Relaxed structures: Hf2Au3Cu

In Hf2Au3Cu, every Cu atom was replaced by Li, Zn or Rh. Each began in the structure of Hf2Au3Cu, and the atoms and the lattice relaxed within its symmetry.

Hf2Au3Cu (P4mm), relaxed in r2SCAN+D3(BJ) (our DFT code):
{"group": "P4mm", "cell": {"a": 3.47, "c": 8.615}, "sites": [["Au", "1a", 0, 0, 0.6556], ["Au", "1b", 0.5, 0.5, 0.1763], ["Au", "1b", 0.5, 0.5, 0.8304], ["Cu", "1a", 0, 0, 0.3256], ["Hf", "1a", 0, 0, 0.9998], ["Hf", "1b", 0.5, 0.5, 0.4913]]}

Hf2Au3Cu (P4mm), relaxed in OFR2 (VASP):
{"group": "P4mm", "cell": {"a": 3.466, "c": 8.577}, "sites": [["Au", "1a", 0, 0, 0.6552], ["Au", "1b", 0.5, 0.5, 0.176], ["Au", "1b", 0.5, 0.5, 0.8306], ["Cu", "1a", 0, 0, 0.3259], ["Hf", "1a", 0, 0, 0.9996], ["Hf", "1b", 0.5, 0.5, 0.4917]]}

Hf2Au3Cu (P4mm), relaxed in LDA (SIESTA):
{"group": "P4mm", "cell": {"a": 3.415, "c": 8.575}, "sites": [["Au", "1a", 0, 0, 0.6549], ["Au", "1b", 0.5, 0.5, 0.177], ["Au", "1b", 0.5, 0.5, 0.8304], ["Cu", "1a", 0, 0, 0.3257], ["Hf", "1a", 0, 0, 0.0005], ["Hf", "1b", 0.5, 0.5, 0.4905]]}

Hf2Au3Li (P4mm), relaxed in PBEsol (our DFT code):
{"group": "P4mm", "cell": {"a": 3.491, "c": 8.655}, "sites": [["Au", "1a", 0, 0, 0.6548], ["Au", "1b", 0.5, 0.5, 0.1778], ["Au", "1b", 0.5, 0.5, 0.8321], ["Hf", "1a", 0, 0, 0.996], ["Hf", "1b", 0.5, 0.5, 0.498], ["Li", "1a", 0, 0, 0.3203]]}

Hf2Au3Li (P4mm), relaxed in r2SCAN+D3(BJ) (our DFT code):
{"group": "P4mm", "cell": {"a": 3.498, "c": 8.654}, "sites": [["Au", "1a", 0, 0, 0.6537], ["Au", "1b", 0.5, 0.5, 0.1784], ["Au", "1b", 0.5, 0.5, 0.833], ["Hf", "1a", 0, 0, 0.9963], ["Hf", "1b", 0.5, 0.5, 0.4972], ["Li", "1a", 0, 0, 0.3203]]}

Hf2Au3Li (P4mm), relaxed in OFR2 (VASP):
{"group": "P4mm", "cell": {"a": 3.495, "c": 8.619}, "sites": [["Au", "1a", 0, 0, 0.6536], ["Au", "1b", 0.5, 0.5, 0.1778], ["Au", "1b", 0.5, 0.5, 0.8333], ["Hf", "1a", 0, 0, 0.9955], ["Hf", "1b", 0.5, 0.5, 0.4984], ["Li", "1a", 0, 0, 0.3203]]}

Hf2Au3Li (P4mm), relaxed in LDA (SIESTA):
{"group": "P4mm", "cell": {"a": 3.435, "c": 8.622}, "sites": [["Au", "1a", 0, 0, 0.6535], ["Au", "1b", 0.5, 0.5, 0.1796], ["Au", "1b", 0.5, 0.5, 0.8323], ["Hf", "1a", 0, 0, 0.9971], ["Hf", "1b", 0.5, 0.5, 0.4968], ["Li", "1a", 0, 0, 0.3196]]}

Hf2Au3Zn (P4mm), relaxed in PBEsol (our DFT code):
{"group": "P4mm", "cell": {"a": 3.458, "c": 8.872}, "sites": [["Au", "1a", 0, 0, 0.6599], ["Au", "1b", 0.5, 0.5, 0.1771], ["Au", "1b", 0.5, 0.5, 0.8285], ["Hf", "1a", 0, 0, 0.992], ["Hf", "1b", 0.5, 0.5, 0.4963], ["Zn", "1a", 0, 0, 0.3252]]}

Hf2Au3Zn (P4mm), relaxed in r2SCAN+D3(BJ) (our DFT code):
{"group": "P4mm", "cell": {"a": 3.4, "c": 9.212}, "sites": [["Au", "1a", 0, 0, 0.661], ["Au", "1b", 0.5, 0.5, 0.1785], ["Au", "1b", 0.5, 0.5, 0.8283], ["Hf", "1a", 0, 0, 0.9917], ["Hf", "1b", 0.5, 0.5, 0.4961], ["Zn", "1a", 0, 0, 0.3234]]}

Hf2Au3Zn (P4mm), relaxed in OFR2 (VASP):
{"group": "P4mm", "cell": {"a": 3.465, "c": 8.822}, "sites": [["Au", "1a", 0, 0, 0.659], ["Au", "1b", 0.5, 0.5, 0.1767], ["Au", "1b", 0.5, 0.5, 0.8295], ["Hf", "1a", 0, 0, 0.9917], ["Hf", "1b", 0.5, 0.5, 0.4963], ["Zn", "1a", 0, 0, 0.3258]]}

Hf2Au3Zn (P4mm), relaxed in LDA (SIESTA):
{"group": "P4mm", "cell": {"a": 3.348, "c": 9.13}, "sites": [["Au", "1a", 0, 0, 0.6594], ["Au", "1b", 0.5, 0.5, 0.1781], ["Au", "1b", 0.5, 0.5, 0.8292], ["Hf", "1a", 0, 0, 0.9933], ["Hf", "1b", 0.5, 0.5, 0.495], ["Zn", "1a", 0, 0, 0.3239]]}

Hf2Au3Rh (P4mm), relaxed in r2SCAN+D3(BJ) (our DFT code):
{"group": "P4mm", "cell": {"a": 3.487, "c": 8.643}, "sites": [["Au", "1a", 0, 0, 0.6614], ["Au", "1b", 0.5, 0.5, 0.1623], ["Au", "1b", 0.5, 0.5, 0.8325], ["Hf", "1a", 0, 0, 0.0032], ["Hf", "1b", 0.5, 0.5, 0.485], ["Rh", "1a", 0, 0, 0.3346]]}

Hf2Au3Li (P4mm), held on the lattice of Hf2Au3Cu, relaxed in r2SCAN (our DFT code):
{"group": "P4mm", "cell": {"a": 3.491, "c": 8.645}, "sites": [["Au", "1a", 0, 0, 0.6538], ["Au", "1b", 0.5, 0.5, 0.1786], ["Au", "1b", 0.5, 0.5, 0.833], ["Hf", "1a", 0, 0, 0.9965], ["Hf", "1b", 0.5, 0.5, 0.4969], ["Li", "1a", 0, 0, 0.3203]]}

Hf2Au3Li (P4mm), held on the lattice of Hf2Au3Cu, relaxed in PBEsol (our DFT code):
{"group": "P4mm", "cell": {"a": 3.466, "c": 8.597}, "sites": [["Au", "1a", 0, 0, 0.6549], ["Au", "1b", 0.5, 0.5, 0.1781], ["Au", "1b", 0.5, 0.5, 0.8317], ["Hf", "1a", 0, 0, 0.9968], ["Hf", "1b", 0.5, 0.5, 0.4969], ["Li", "1a", 0, 0, 0.3206]]}

Hf2Au3Li (P4mm), held on the lattice of Hf2Au3Cu, relaxed in r2SCAN+D3(BJ) (our DFT code):
{"group": "P4mm", "cell": {"a": 3.47, "c": 8.615}, "sites": [["Au", "1a", 0, 0, 0.6539], ["Au", "1b", 0.5, 0.5, 0.1788], ["Au", "1b", 0.5, 0.5, 0.8326], ["Hf", "1a", 0, 0, 0.9971], ["Hf", "1b", 0.5, 0.5, 0.4961], ["Li", "1a", 0, 0, 0.3205]]}

Hf2Au3Li (P4mm), held on the lattice of Hf2Au3Cu, relaxed in OFR2 (VASP):
{"group": "P4mm", "cell": {"a": 3.466, "c": 8.577}, "sites": [["Au", "1a", 0, 0, 0.6537], ["Au", "1b", 0.5, 0.5, 0.1782], ["Au", "1b", 0.5, 0.5, 0.8328], ["Hf", "1a", 0, 0, 0.9963], ["Hf", "1b", 0.5, 0.5, 0.4972], ["Li", "1a", 0, 0, 0.3208]]}

Hf2Au3Li (P4mm), held on the lattice of Hf2Au3Cu, relaxed in LDA (SIESTA):
{"group": "P4mm", "cell": {"a": 3.415, "c": 8.575}, "sites": [["Au", "1a", 0, 0, 0.6535], ["Au", "1b", 0.5, 0.5, 0.18], ["Au", "1b", 0.5, 0.5, 0.8321], ["Hf", "1a", 0, 0, 0.9977], ["Hf", "1b", 0.5, 0.5, 0.4958], ["Li", "1a", 0, 0, 0.3199]]}
